Crystal record: Y3LuCu4C4 (I-42m)

This crystal was modelled from YCoC (P42/mmc) by replacing Co by Cu, then replacing 25% of the Y by Lu in an ordered pattern.

Our DFT code relaxed the cell in r2SCAN, with our DFT code's soft PAW datasets, plane waves to 500 eV, Gaussian smearing of 0.1 eV. That geometry also served for LDA+SOC (our DFT code). A copy was also relaxed with PBEsol (GPAW) and the machine-learned potential PET-OMat-S.

Computing times, on virtual CPUs of a shared AMD EPYC server
Method | k-points | One run
r2SCAN (our DFT code) | 6×6×6 | 84 s on 1 CPU
r2SCAN (GPAW) | 6×6×6 | not given
PBEsol (GPAW) | 6×6×6 | not given
LDA+SOC (our DFT code) | 6×6×6 | 1.8 min on 2 CPUs
r2SCAN+SOC (our DFT code) | 6×6×6 | 2.1 min on 2 CPUs
HSE06 (our DFT code) | 6×6×6 | 2.1 min on 8 CPUs
PET-OMat-S | n/a | under 1 s on 1 CPU
One run is the wall time to compute the 12-atom cell from scratch, at fixed geometry with those k-points, plus any analysis of its bands, orbitals and charges, which differs between methods.

The formation energy's elemental references include diamond-cubic C. The density of states is a broadened average over interpolated bands, and can be 20% or more from the value at the Fermi level itself.

The crystal is tetragonal, I-42m (No. 121), with a = 5.281 Å, c = 13.369 Å. Its sites are C 8i (0.254, 0.254, 0.3773); Cu 8h (0, 1/2, 0.1223); Lu 2a (0, 0, 0); Y 2b (0, 0, 1/2), 4e (0, 0, 0.2497).

Formation energy (eV/atom): r2SCAN gives −0.318, PBEsol gives −0.194, PET-OMat-S gives −0.227
Volume per atom (Å³): r2SCAN gives 15.54, PBEsol gives 15.21, PET-OMat-S gives 15.70
Bulk modulus (GPa): PET-OMat-S gives 119
Density of states within 0.4 eV of E_F (states/eV per atom): r2SCAN gives 0.30, PBEsol gives 0.37, LDA+SOC gives 0.38

It has no band gap in r2SCAN, and the states at the Fermi level are mainly C p and Cu d.

At 0 K, PET-OMat-S finds no imaginary vibration in a supercell of 48 atoms.